Computed properties of LiAg4Cl5 (I4/m)

LiAg4Cl5 was derived from LiTl4F5 (I4/m) by replacing Tl by Ag, then replacing F by Cl.

How was it computed?
Structure relaxed by r2SCAN in a DFT program. Relaxed separately: the hybrid HSE06 and PBEsol.

Computing times, on virtual CPUs of a shared Intel Xeon server
Method | k-points | One run
r2SCAN | 8×8×8 | 5.2 min on 2 CPUs
PBEsol | 8×8×8 | 3.7 min on 1 CPU
HSE06 | 8×8×8 | 88 s on 16 CPUs
One run is the wall time to compute the 10-atom cell from scratch, at fixed geometry with those k-points, plus any analysis of its bands, orbitals and charges, which differs between methods.

Where are the atoms?
The crystal is tetragonal (I4/m). Its primitive cell in JSON:
{"lattice_angstrom": [[-4.3393, 4.3393, 2.7394], [4.3393, -4.3393, 2.7394], [4.3393, 4.3393, -2.7394]], "species": ["Li", "Cl", "Cl", "Cl", "Cl", "Cl", "Ag", "Ag", "Ag", "Ag"], "fractional": [[0.0, 0.0, 0.0], [0.5, 0.5, 0.0], [0.0898, 0.2865, 0.3763], [0.9102, 0.7135, 0.6237], [0.7135, 0.0898, 0.8033], [0.2865, 0.9102, 0.1967], [0.2004, 0.5958, 0.7962], [0.7996, 0.4042, 0.2038], [0.4042, 0.2004, 0.6046], [0.5958, 0.7996, 0.3954]]}

What does the calculation predict?
Property | Method and value
Band gap (eV) | r2SCAN gives 1.79, HSE06 gives 2.69, PBEsol gives 1.06
Formation energy (eV/atom) | r2SCAN gives −0.917, HSE06 gives −0.854, PBEsol gives −0.706
Volume per atom (Å³) | r2SCAN gives 20.63, HSE06 gives 21.19, PBEsol gives 19.67
Bulk modulus (GPa) | PBEsol gives 51

In r2SCAN the gap is indirect; the valence edge is mainly Ag d and Cl p; the conduction edge is mainly Ag s and Cl s.

What is known of its stability?
At 0 K, r2SCAN finds no imaginary vibration at the zone centre, though the machine-learned potential SevenNet-l3i5 finds it unstable, with imaginary vibration in a supercell of 80 atoms (down to 40i cm⁻¹).